Relaxed structures: W3MoO12

Shear strain was applied to W3MoO12 between [001] and [100]. The strain is the decrease of the right angle between them, in hundredths of a radian. Only the atoms relaxed in the strained cells.

W3MoO12 (Cmmm), +2.25% shear strain between [001] and [100], relaxed in LDA (VASP):
{"group": "C2/m", "cell": {"a": 7.572, "b": 15.142, "c": 3.786, "beta": 91.29}, "sites": [["Mo", "2a", 0, 0, 0], ["O", "2c", 0, 0, 0.5], ["O", "2d", 0, 0.5, 0.5], ["O", "4e", 0.25, 0.25, 0], ["O", "4g", 0, 0.1245, 0], ["O", "4g", 0, 0.3749, 0], ["O", "4h", 0, 0.2494, 0.5], ["O", "4i", 0.249, 0, 0], ["W", "2b", 0, 0.5, 0], ["W", "4g", 0, 0.2495, 0]]}

W3MoO12 (Cmmm), +4.5% shear strain between [001] and [100], relaxed in LDA (VASP):
{"group": "C2/m", "cell": {"a": 7.573, "b": 15.142, "c": 3.787, "beta": 92.58}, "sites": [["Mo", "2a", 0, 0, 0], ["O", "2c", 0, 0, 0.5], ["O", "2d", 0, 0.5, 0.5], ["O", "4e", 0.25, 0.25, 0], ["O", "4g", 0, 0.1245, 0], ["O", "4g", 0, 0.3749, 0], ["O", "4h", 0, 0.2494, 0.5], ["O", "4i", 0.249, 0, 0], ["W", "2b", 0, 0.5, 0], ["W", "4g", 0, 0.2495, 0]]}

W3MoO12 (Cmmm), +6.75% shear strain between [001] and [100], relaxed in LDA (VASP):
{"group": "C2/m", "cell": {"a": 7.576, "b": 15.142, "c": 3.788, "beta": 93.87}, "sites": [["Mo", "2a", 0, 0, 0], ["O", "2c", 0, 0, 0.5], ["O", "2d", 0, 0.5, 0.5], ["O", "4e", 0.25, 0.25, 0], ["O", "4g", 0, 0.1245, 0], ["O", "4g", 0, 0.3749, 0], ["O", "4h", 0, 0.2494, 0.5], ["O", "4i", 0.249, 0, 0], ["W", "2b", 0, 0.5, 0], ["W", "4g", 0, 0.2495, 0]]}
